Relaxed structures: Po

Films of Po were cut with (001), (110), (111) or (311) faces. Each has the bulk's composition, and bare surfaces. The in-plane lattice was held at the bulk's, and all atoms relaxed.

Po (Pm-3m), relaxed in r2SCAN:
{"group": "Pm-3m", "cell": {"a": 3.337}, "sites": [["Po", "1a", 0, 0, 0]]}

Po (Pm-3m), relaxed in PBEsol:
{"group": "Pm-3m", "cell": {"a": 3.297}, "sites": [["Po", "1a", 0, 0, 0]]}

The (001) surface of Po (Pm-3m), 9.9 Å film, relaxed in r2SCAN:
3
Lattice="3.3362 0 0 0 3.3362 0 0 0 19.5942" pbc="T T F"
Po 0 0 6.608
Po 0 0 9.797
Po 0 0 12.986

The (001) surface of Po (Pm-3m), 9.9 Å film, relaxed in PBEsol:
3
Lattice="3.2971 0 0 0 3.2971 0 0 0 19.5942" pbc="T T F"
Po 0 0 6.607
Po 0 0 9.797
Po 0 0 12.987

The (110) surface of Po (Pm-3m), 11.7 Å film, relaxed in r2SCAN:
5
Lattice="3.3362 0 0 0 4.7181 0 0 0 22.3256" pbc="T T F"
Po 0 2.359 6.581
Po 0 0 8.788
Po 0 2.359 11.163
Po 0 0 13.537
Po 0 2.359 15.744

The (110) surface of Po (Pm-3m), 11.7 Å film, relaxed in PBEsol:
5
Lattice="3.2971 0 0 0 4.6628 0 0 0 22.3256" pbc="T T F"
Po 0 2.331 6.623
Po 0 0 8.817
Po 0 2.331 11.163
Po 0 0 13.509
Po 0 2.331 15.703

The (111) surface of Po (Pm-3m), 11.4 Å film, relaxed in r2SCAN:
6
Lattice="4.7181 0 0 -2.359 4.086 0 0 0 22.5179" pbc="T T F"
Po 2.359 1.362 6.395
Po 0 2.724 8.175
Po 0 0 9.961
Po 2.359 1.362 12.557
Po 0 2.724 14.343
Po 0 0 16.123

The (111) surface of Po (Pm-3m), 11.4 Å film, relaxed in PBEsol:
6
Lattice="4.6628 0 0 -2.3314 4.0381 0 0 0 22.5179" pbc="T T F"
Po 2.331 1.346 6.513
Po 0 2.692 8.29
Po 0 0 10.079
Po 2.331 1.346 12.439
Po 0 2.692 14.227
Po 0 0 16.005

The (311) surface of Po (Pm-3m), 11.9 Å film, relaxed in r2SCAN:
12
Lattice="4.7181 0 0 -2.359 7.824 0 0 0 23.9352" pbc="T T F"
Po 0 5.352 6.842
Po 2.359 3.277 7.595
Po 0 1.1 7.973
Po 0 7.012 9.421
Po 2.359 4.949 10.602
Po 0 2.785 11.603
Po 2.359 0.771 12.333
Po 2.359 6.431 13.333
Po 0 4.368 14.515
Po 2.359 2.457 15.962
Po 0 0.279 16.341
Po 0 6.028 17.093

The (311) surface of Po (Pm-3m), 11.9 Å film, relaxed in PBEsol:
12
Lattice="4.6628 0 0 -2.3314 7.7324 0 0 0 23.9352" pbc="T T F"
Po 0 5.412 6.869
Po 2.331 3.37 7.638
Po 0 1.25 8.215
Po 0 6.994 9.519
Po 2.331 4.907 10.573
Po 0 2.766 11.544
Po 2.331 0.749 12.391
Po 2.331 6.34 13.362
Po 0 4.253 14.417
Po 2.331 2.265 15.72
Po 0 0.145 16.297
Po 0 5.835 17.066
